Crystal record: Mg2Cr2O7 (C2/m)

The starting structure is a calculated one from the Alexandria database (agm002304075).

Method
Our DFT code relaxed the cell in r2SCAN, with our DFT code's soft PAW datasets, plane waves to 500 eV, Gaussian smearing of 0.02 eV. That geometry also served for the hybrid HSE06 (VASP). A copy was also relaxed with PBEsol (our DFT code).

Computing times, on virtual CPUs of a shared AMD EPYC server
Method | k-points | One run
r2SCAN (our DFT code) | 5×5×5 | 76 s on 1 CPU
r2SCAN (VASP) | 5×5×5 | not given
PBEsol (our DFT code) | 5×5×5 | 50 s on 1 CPU
r2SCAN+rVV10 (our DFT code) | 5×5×5 | 47 s on 1 CPU
HSEsol (our DFT code) | 3×3×3 | 89 s on 1 CPU
HSE06 (VASP) | 3×3×3 | not given
PBEsol+DMFT (w2dynamics) | 8×8×8 | not given
One run is the wall time to compute the 11-atom cell from scratch, at fixed geometry with those k-points, plus any analysis of its bands, orbitals and charges, which differs between methods. Semilocal runs correct the energies, forces and stresses of HSEsol (our DFT code) and HSE06 (VASP) for a coarse k-mesh, and a single run's time leaves them out. DMFT's k-points and times are for primitive cells, which can have fewer atoms, and one run covers its bands and all the iterations of its loop.

The HSE06 k-mesh is coarse, which can put its gap about 0.1 eV off. Bulk Mg2Cr2O7 was computed with parallel spins. At its relaxed geometry under PBEsol, one antiparallel start ends within 15 meV per magnetic atom, so the true order is left open.

Structure
The crystal is monoclinic (C2/m). Its primitive cell in POSCAR format:
Mg2Cr2O7
1.0
3.0576 -4.3583 0.0018
3.0576 4.3583 0.0018
-0.9195 0 4.8296
O Mg Cr
7 2 2
Direct
0 0 0.5
0.4219 0.4219 0.7194
0.5781 0.5781 0.2806
0.0622 0.3896 0.2037
0.9378 0.6105 0.7963
0.6105 0.9378 0.7963
0.3896 0.0622 0.2037
0.6841 0.3159 0
0.3159 0.6841 0
0.2504 0.2504 0.3903
0.7496 0.7496 0.6097

Stability
At 0 K, PBEsol finds no imaginary vibration at the zone centre.

Properties
Property | Method and value
Band gap (eV) | r2SCAN gives 0.44, HSE06 gives 1.01, PBEsol gives 0.42
Formation energy (eV/atom) | r2SCAN gives −2.335, PBEsol gives −2.213
Spin moment per atom (μB) | r2SCAN gives 0.18, HSE06 gives 0.18, PBEsol gives 0.18
Volume per atom (Å³) | r2SCAN gives 11.70, PBEsol gives 11.71
Bulk modulus (GPa) | PBEsol gives 122

In r2SCAN the valence edge is mainly Cr d and O p; the conduction edge is mainly Cr d and O p. Dynamical mean-field theory (PBEsol+DMFT in w2dynamics; U = 5.7 eV and J = 0.7 eV on Cr d; a static U of 8 eV on O p) describes the paramagnet at 600 K. Such results depend on U and J, and some true Mott insulators stay metals. The paramagnet is a metal whose quasiparticles are damped, so its mass enhancement is rough. It has a mass enhancement of 2.1 and unscreened d moments of up to 0.8 μB.